Relaxed structures: MgAg2SnTe4

The Mg and Ag atoms of MgAg2SnTe4 were arranged in different patterns on the sites that they share. All patterns used one cell of 16 atoms with 6 of these sites, and the atoms and the lattice relaxed.

MgAg2SnTe4 (C2), relaxed in HSE06 (VASP):
{"group": "C2", "cell": {"a": 9.198, "b": 12.751, "c": 6.504, "beta": 134.99}, "sites": [["Ag", "2a", 0, 0, 0], ["Ag", "2b", 0, 0.2499, 0.5], ["Mg", "2a", 0, 0.5, 0], ["Sn", "2b", 0, 0.75, 0.5], ["Te", "4c", 0.2463, 0.6247, 0.9929], ["Te", "4c", 0.2467, 0.8754, 0.5003]]}

MgAg2SnTe4 (C2), relaxed in PBEsol (VASP):
{"group": "C2", "cell": {"a": 9.065, "b": 12.703, "c": 6.411, "beta": 134.98}, "sites": [["Ag", "2a", 0, 0, 0], ["Ag", "2b", 0, 0.25, 0.5], ["Mg", "2a", 0, 0.4999, 0], ["Sn", "2b", 0, 0.75, 0.5], ["Te", "4c", 0.2446, 0.124, 0.996], ["Te", "4c", 0.2486, 0.876, 0.493]]}

MgAg2SnTe4 (C2), relaxed in r2SCAN (VASP):
{"group": "C2", "cell": {"a": 9.18, "b": 12.751, "c": 6.49, "beta": 134.98}, "sites": [["Ag", "2a", 0, 0.0002, 0], ["Ag", "2b", 0, 0.2501, 0.5], ["Mg", "2a", 0, 0.4998, 0], ["Sn", "2b", 0, 0.75, 0.5], ["Te", "4c", 0.2478, 0.8759, 0.4984], ["Te", "4c", 0.2491, 0.6241, 0.9971]]}

MgAg2SnTe4 (Fmm2), relaxed in HSE06 (VASP):
{"group": "Fmm2", "cell": {"a": 9.083, "b": 9.086, "c": 13.069}, "sites": [["Ag", "8b", 0.25, 0.25, 0.4999], ["Mg", "4a", 0, 0, 0.7499], ["Sn", "4a", 0, 0, 0.2501], ["Te", "8c", 0, 0.2465, 0.1244], ["Te", "8d", 0.2467, 0, 0.3757]]}

MgAg2SnTe4 (Fmm2), relaxed in PBEsol (VASP):
{"group": "Fmm2", "cell": {"a": 9.056, "b": 9.064, "c": 12.748}, "sites": [["Ag", "8b", 0.25, 0.25, 0.5], ["Mg", "4a", 0, 0, 0.7499], ["Sn", "4a", 0, 0, 0.25], ["Te", "8c", 0, 0.2479, 0.12], ["Te", "8d", 0.2481, 0, 0.3801]]}

MgAg2SnTe4 (Fmm2), relaxed in r2SCAN (VASP):
{"group": "Fmm2", "cell": {"a": 9.091, "b": 9.095, "c": 13.005}, "sites": [["Ag", "8b", 0.25, 0.25, 0.5], ["Mg", "4a", 0, 0, 0.7499], ["Sn", "4a", 0, 0, 0.2501], ["Te", "8c", 0, 0.2476, 0.123], ["Te", "8d", 0.2478, 0, 0.377]]}

MgAg2SnTe4 (Aem2), relaxed in HSE06 (VASP):
{"group": "Aem2", "cell": {"a": 9.183, "b": 9.212, "c": 12.769}, "sites": [["Ag", "4b", 0.5, 0, 0.0048], ["Ag", "4c", 0.2531, 0.25, 0.7505], ["Mg", "4a", 0, 0, 0.4954], ["Sn", "4c", 0.2542, 0.25, 0.2501], ["Te", "4c", 0.0029, 0.25, 0.1233], ["Te", "4c", 0.4964, 0.25, 0.1252], ["Te", "8d", 0.252, 0.0036, 0.3753]]}

MgAg2SnTe4 (Aem2), relaxed in PBEsol (VASP):
{"group": "Aem2", "cell": {"a": 9.059, "b": 9.085, "c": 12.705}, "sites": [["Ag", "4b", 0.5, 0, 0.0059], ["Ag", "4c", 0.2515, 0.25, 0.7509], ["Mg", "4a", 0, 0, 0.4945], ["Sn", "4c", 0.2564, 0.25, 0.2498], ["Te", "4c", 0.0022, 0.25, 0.6241], ["Te", "4c", 0.4963, 0.25, 0.6227], ["Te", "8d", 0.2572, 0.0022, 0.8761]]}

MgAg2SnTe4 (Aem2), relaxed in r2SCAN (VASP):
{"group": "Aem2", "cell": {"a": 9.164, "b": 9.202, "c": 12.759}, "sites": [["Ag", "4b", 0.5, 0, 0.0052], ["Ag", "4c", 0.2532, 0.25, 0.7507], ["Mg", "4a", 0, 0, 0.4955], ["Sn", "4c", 0.2544, 0.25, 0.2501], ["Te", "4c", 0.0003, 0.25, 0.1228], ["Te", "4c", 0.4983, 0.25, 0.1241], ["Te", "8d", 0.2533, 0.0015, 0.3758]]}

MgAg2SnTe4 (Ama2), relaxed in HSE06 (VASP):
{"group": "Ama2", "cell": {"a": 9.219, "b": 9.177, "c": 12.757}, "sites": [["Ag", "4a", 0, 0, 0.9977], ["Ag", "4b", 0.25, 0.2439, 0.7486], ["Mg", "4a", 0, 0, 0.5019], ["Sn", "4b", 0.25, 0.2651, 0.2503], ["Te", "4b", 0.25, 0.0017, 0.8801], ["Te", "4b", 0.25, 0.0076, 0.3719], ["Te", "8c", 0.0042, 0.2483, 0.1248]]}

MgAg2SnTe4 (Ama2), relaxed in PBEsol (VASP):
{"group": "Ama2", "cell": {"a": 9.096, "b": 9.052, "c": 12.695}, "sites": [["Ag", "4a", 0, 0, 0.9983], ["Ag", "4b", 0.25, 0.2427, 0.7488], ["Mg", "4a", 0, 0, 0.501], ["Sn", "4b", 0.25, 0.2663, 0.2503], ["Te", "4b", 0.25, 0.0017, 0.37], ["Te", "4b", 0.25, 0.0075, 0.8831], ["Te", "8c", 0.0015, 0.2544, 0.6242]]}

MgAg2SnTe4 (Ama2), relaxed in r2SCAN (VASP):
{"group": "Ama2", "cell": {"a": 9.208, "b": 9.161, "c": 12.75}, "sites": [["Ag", "4a", 0, 0, 0.9985], ["Ag", "4b", 0.25, 0.2434, 0.7488], ["Mg", "4a", 0, 0, 0.5009], ["Sn", "4b", 0.25, 0.2662, 0.2502], ["Te", "4b", 0.25, 0.0039, 0.8816], ["Te", "4b", 0.25, 0.0058, 0.3714], ["Te", "8c", 0.0021, 0.2482, 0.1243]]}
